Relaxed structures: B3PAsSb

Hydrostatic pressure was applied to B3PAsSb. The atoms and the lattice relaxed at each pressure.

B3PAsSb (Imm2), relaxed in r2SCAN (VASP):
{"group": "Imm2", "cell": {"a": 3.427, "b": 3.43, "c": 14.658}, "sites": [["As", "2a", 0, 0, 0.9938], ["B", "2b", 0, 0.5, 0.2649], ["B", "2b", 0, 0.5, 0.5735], ["B", "2b", 0, 0.5, 0.9117], ["P", "2a", 0, 0, 0.3374], ["Sb", "2a", 0, 0, 0.6686]]}

B3PAsSb (Imm2), relaxed in WC (GPAW):
{"group": "Imm2", "cell": {"a": 3.413, "b": 3.417, "c": 14.587}, "sites": [["As", "2a", 0, 0, 0.9938], ["B", "2b", 0, 0.5, 0.2647], ["B", "2b", 0, 0.5, 0.574], ["B", "2b", 0, 0.5, 0.9115], ["P", "2a", 0, 0, 0.3373], ["Sb", "2a", 0, 0, 0.6687]]}

B3PAsSb (Imm2), relaxed in OFR2 (VASP):
{"group": "Imm2", "cell": {"a": 3.43, "b": 3.433, "c": 14.664}, "sites": [["As", "2a", 0, 0, 0.9938], ["B", "2b", 0, 0.5, 0.2647], ["B", "2b", 0, 0.5, 0.5736], ["B", "2b", 0, 0.5, 0.9118], ["P", "2a", 0, 0, 0.3374], ["Sb", "2a", 0, 0, 0.6686]]}

B3PAsSb (Imm2), relaxed in vdW-DF (SIESTA):
{"group": "Imm2", "cell": {"a": 3.503, "b": 3.506, "c": 14.962}, "sites": [["As", "2b", 0, 0.5, 0.9937], ["B", "2a", 0, 0, 0.2644], ["B", "2a", 0, 0, 0.5744], ["B", "2a", 0, 0, 0.9113], ["P", "2b", 0, 0.5, 0.3372], ["Sb", "2b", 0, 0.5, 0.6689]]}

B3PAsSb (Imm2), at 3 GPa, relaxed in r2SCAN (VASP):
{"group": "Imm2", "cell": {"a": 3.402, "b": 3.406, "c": 14.556}, "sites": [["As", "2a", 0, 0, 0.9937], ["B", "2b", 0, 0.5, 0.2651], ["B", "2b", 0, 0.5, 0.5734], ["B", "2b", 0, 0.5, 0.9117], ["P", "2a", 0, 0, 0.3375], ["Sb", "2a", 0, 0, 0.6687]]}

B3PAsSb (Imm2), at 3 GPa, relaxed in PBEsol (Quantum ESPRESSO):
{"group": "Imm2", "cell": {"a": 3.391, "b": 3.395, "c": 14.495}, "sites": [["As", "2a", 0, 0, 0.9936], ["B", "2b", 0, 0.5, 0.2652], ["B", "2b", 0, 0.5, 0.5737], ["B", "2b", 0, 0.5, 0.9113], ["P", "2a", 0, 0, 0.3374], ["Sb", "2a", 0, 0, 0.6688]]}

B3PAsSb (Imm2), at 3 GPa, relaxed in WC (GPAW):
{"group": "Imm2", "cell": {"a": 3.389, "b": 3.393, "c": 14.486}, "sites": [["As", "2a", 0, 0, 0.9937], ["B", "2b", 0, 0.5, 0.2649], ["B", "2b", 0, 0.5, 0.5738], ["B", "2b", 0, 0.5, 0.9114], ["P", "2a", 0, 0, 0.3373], ["Sb", "2a", 0, 0, 0.6688]]}

B3PAsSb (Imm2), at 3 GPa, relaxed in OFR2 (VASP):
{"group": "Imm2", "cell": {"a": 3.404, "b": 3.408, "c": 14.56}, "sites": [["As", "2b", 0, 0.5, 0.9937], ["B", "2a", 0, 0, 0.265], ["B", "2a", 0, 0, 0.5735], ["B", "2a", 0, 0, 0.9117], ["P", "2b", 0, 0.5, 0.3375], ["Sb", "2b", 0, 0.5, 0.6687]]}

B3PAsSb (Imm2), at 3 GPa, relaxed in vdW-DF (SIESTA):
{"group": "Imm2", "cell": {"a": 3.473, "b": 3.477, "c": 14.841}, "sites": [["As", "2b", 0, 0.5, 0.9936], ["B", "2a", 0, 0, 0.2647], ["B", "2a", 0, 0, 0.5743], ["B", "2a", 0, 0, 0.9112], ["P", "2b", 0, 0.5, 0.3373], ["Sb", "2b", 0, 0.5, 0.6689]]}

B3PAsSb (Imm2), at 6 GPa, relaxed in r2SCAN (VASP):
{"group": "Imm2", "cell": {"a": 3.379, "b": 3.383, "c": 14.463}, "sites": [["As", "2b", 0, 0.5, 0.9937], ["B", "2a", 0, 0, 0.2653], ["B", "2a", 0, 0, 0.5732], ["B", "2a", 0, 0, 0.9116], ["P", "2b", 0, 0.5, 0.3375], ["Sb", "2b", 0, 0.5, 0.6687]]}

B3PAsSb (Imm2), at 6 GPa, relaxed in PBEsol (Quantum ESPRESSO):
{"group": "Imm2", "cell": {"a": 3.368, "b": 3.373, "c": 14.402}, "sites": [["As", "2a", 0, 0, 0.9936], ["B", "2b", 0, 0.5, 0.2654], ["B", "2b", 0, 0.5, 0.5736], ["B", "2b", 0, 0.5, 0.9112], ["P", "2a", 0, 0, 0.3374], ["Sb", "2a", 0, 0, 0.6689]]}

B3PAsSb (Imm2), at 6 GPa, relaxed in WC (GPAW):
{"group": "Imm2", "cell": {"a": 3.366, "b": 3.371, "c": 14.393}, "sites": [["As", "2b", 0, 0.5, 0.9937], ["B", "2a", 0, 0, 0.2651], ["B", "2a", 0, 0, 0.5737], ["B", "2a", 0, 0, 0.9113], ["P", "2b", 0, 0.5, 0.3374], ["Sb", "2b", 0, 0.5, 0.6688]]}

B3PAsSb (Imm2), at 6 GPa, relaxed in OFR2 (VASP):
{"group": "Imm2", "cell": {"a": 3.381, "b": 3.385, "c": 14.465}, "sites": [["As", "2a", 0, 0, 0.9936], ["B", "2b", 0, 0.5, 0.2652], ["B", "2b", 0, 0.5, 0.5733], ["B", "2b", 0, 0.5, 0.9116], ["P", "2a", 0, 0, 0.3375], ["Sb", "2a", 0, 0, 0.6687]]}

B3PAsSb (Imm2), at 6 GPa, relaxed in vdW-DF (SIESTA):
{"group": "Imm2", "cell": {"a": 3.447, "b": 3.45, "c": 14.735}, "sites": [["As", "2a", 0, 0, 0.9936], ["B", "2b", 0, 0.5, 0.2649], ["B", "2b", 0, 0.5, 0.5742], ["B", "2b", 0, 0.5, 0.9111], ["P", "2a", 0, 0, 0.3373], ["Sb", "2a", 0, 0, 0.669]]}

B3PAsSb (Imm2), at 9 GPa, relaxed in r2SCAN (VASP):
{"group": "Imm2", "cell": {"a": 3.359, "b": 3.363, "c": 14.377}, "sites": [["As", "2a", 0, 0, 0.9936], ["B", "2b", 0, 0.5, 0.2655], ["B", "2b", 0, 0.5, 0.5731], ["B", "2b", 0, 0.5, 0.9115], ["P", "2a", 0, 0, 0.3375], ["Sb", "2a", 0, 0, 0.6687]]}

B3PAsSb (Imm2), at 9 GPa, relaxed in PBEsol (Quantum ESPRESSO):
{"group": "Imm2", "cell": {"a": 3.347, "b": 3.352, "c": 14.315}, "sites": [["As", "2a", 0, 0, 0.9935], ["B", "2b", 0, 0.5, 0.2655], ["B", "2b", 0, 0.5, 0.5735], ["B", "2b", 0, 0.5, 0.9112], ["P", "2a", 0, 0, 0.3374], ["Sb", "2a", 0, 0, 0.6689]]}

B3PAsSb (Imm2), at 9 GPa, relaxed in WC (GPAW):
{"group": "Imm2", "cell": {"a": 3.346, "b": 3.35, "c": 14.306}, "sites": [["As", "2b", 0, 0.5, 0.9936], ["B", "2a", 0, 0, 0.2653], ["B", "2a", 0, 0, 0.5736], ["B", "2a", 0, 0, 0.9113], ["P", "2b", 0, 0.5, 0.3374], ["Sb", "2b", 0, 0.5, 0.6688]]}

B3PAsSb (Imm2), at 9 GPa, relaxed in OFR2 (VASP):
{"group": "Imm2", "cell": {"a": 3.359, "b": 3.364, "c": 14.377}, "sites": [["As", "2b", 0, 0.5, 0.9936], ["B", "2a", 0, 0, 0.2654], ["B", "2a", 0, 0, 0.5732], ["B", "2a", 0, 0, 0.9115], ["P", "2b", 0, 0.5, 0.3375], ["Sb", "2b", 0, 0.5, 0.6687]]}

B3PAsSb (Imm2), at 9 GPa, relaxed in vdW-DF (SIESTA):
{"group": "Imm2", "cell": {"a": 3.422, "b": 3.426, "c": 14.63}, "sites": [["As", "2a", 0, 0, 0.9935], ["B", "2b", 0, 0.5, 0.2651], ["B", "2b", 0, 0.5, 0.574], ["B", "2b", 0, 0.5, 0.911], ["P", "2a", 0, 0, 0.3373], ["Sb", "2a", 0, 0, 0.669]]}
